Relaxed structures: YSc3In3N7

In YSc3In3N7, every In atom was replaced by Al or Ga. Each began in the structure of YSc3In3N7, and the atoms and the lattice relaxed within its symmetry.

YSc3Ga3N7 (I4mm), held on the lattice of YSc3In3N7, relaxed in PBE (VASP) (doubtful: a control may not isolate what it is meant to, or may not be quite as described):
{"group": "I4mm", "cell": {"a": 3.305, "c": 32.533}, "sites": [["Ga", "2a", 0, 0, 0.29], ["Ga", "2a", 0, 0, 0.727], ["Ga", "2a", 0, 0, 0.8531], ["N", "2a", 0, 0, 0.0586], ["N", "2a", 0, 0, 0.2282], ["N", "2a", 0, 0, 0.3508], ["N", "2a", 0, 0, 0.4879], ["N", "2a", 0, 0, 0.661], ["N", "2a", 0, 0, 0.789], ["N", "2a", 0, 0, 0.918], ["Sc", "2a", 0, 0, 0.1647], ["Sc", "2a", 0, 0, 0.4185], ["Sc", "2a", 0, 0, 0.9891], ["Y", "2a", 0, 0, 0.5639]]}
